Magnetic moments of W2Co9Ni12B6 (Fm-3m)

The starting structure is that of W2Co21B6 (Fm-3m), with the Co on one of its sites replaced by Ni.

Method
VASP relaxed the atoms and the lattice in PBE, with PBE PAW potentials (B, Co, Ni_pv, W_sv), a 520 eV cutoff, Gaussian smearing of 0.1 eV and 5×5×5 k-points along the computed cell's own vectors. The spins are collinear and spin–orbit coupling is left out, so no moment has an orbital part. An atom's moment is the part within a sphere round it, so the atoms' moments needn't add up to the cell's. In a test, such moments on V to Ni lay typically 0.2 to 0.4 μB from measured ordered moments.

Computing times, on virtual CPUs of a shared Intel Xeon server
Method | k-points | Work | Runs | Total CPU time
PBE (VASP) | 5×5×5 | 1 cell of 29 atoms, relaxed | 2 | 84 min
A total includes any relaxation, mostly from another method's geometry, and further runs for band edges, spin states, other properties or references, whose cells and meshes can differ.

The PBE formation energy is against the pure elements, each relaxed by the same method, and has no fitted corrections. In a test on known compounds, such values lay typically 0.05 eV per atom from measured enthalpies, and over 0.18 in one case of ten. It doesn't show whether the crystal is stable against other compounds.

Structure
The crystal is cubic (Fm-3m). Its 29-atom cell in JSON:
{"lattice_angstrom": [[0.0, 5.2251, 5.2251], [5.2251, 0.0, 5.2251], [5.2251, 5.2251, 0.0]], "species": ["B", "B", "B", "B", "B", "B", "Co", "Co", "Co", "Co", "Co", "Co", "Co", "Co", "Co", "Ni", "Ni", "Ni", "Ni", "Ni", "Ni", "Ni", "Ni", "Ni", "Ni", "Ni", "Ni", "W", "W"], "fractional": [[0.2755, 0.2755, 0.7245], [0.2755, 0.7245, 0.7245], [0.7245, 0.7245, 0.2755], [0.2755, 0.7245, 0.2755], [0.7245, 0.2755, 0.2755], [0.7245, 0.2755, 0.7245], [0.6179, 0.6179, 0.1463], [0.3821, 0.8537, 0.3821], [0.8537, 0.3821, 0.3821], [0.3821, 0.3821, 0.3821], [0.0, 0.0, 0.0], [0.6179, 0.6179, 0.6179], [0.6179, 0.1463, 0.6179], [0.1463, 0.6179, 0.6179], [0.3821, 0.3821, 0.8537], [0.0, 0.0, 0.3391], [0.6609, 0.0, 0.0], [0.6609, 0.3391, 0.0], [0.3391, 0.0, 0.0], [0.6609, 0.0, 0.3391], [0.0, 0.6609, 0.3391], [0.0, 0.3391, 0.0], [0.0, 0.0, 0.6609], [0.3391, 0.0, 0.6609], [0.0, 0.3391, 0.6609], [0.0, 0.6609, 0.0], [0.3391, 0.6609, 0.0], [0.75, 0.75, 0.75], [0.25, 0.25, 0.25]]}

Spin moments in μB, in the same order of atoms:
PBE: −0.01 −0.01 −0.01 −0.01 −0.01 −0.01 0.35 0.35 0.35 0.35 1.80 0.35 0.35 0.35 0.35 0.24 0.24 0.24 0.24 0.24 0.24 0.24 0.24 0.24 0.24 0.24 0.24 −0.06 −0.06

Results
Net spin moment of the 29-atom cell: PBE gives 7.08 μB
Formation energy: PBE gives −0.244 eV/atom
Volume: PBE gives 9.84 Å³ per atom

In PBE the state given has parallel spins, and no gap or one of under 0.1 eV. Its spins started with sizes of 2.5 μB on Co and 1.5 μB on Ni. The crystal was relaxed from a start with parallel spins. No other order was tried, so the true one is left open. The relaxation kept the symmetry of the atoms and their starting spins. Any distortions of under 0.02 Å were then averaged out.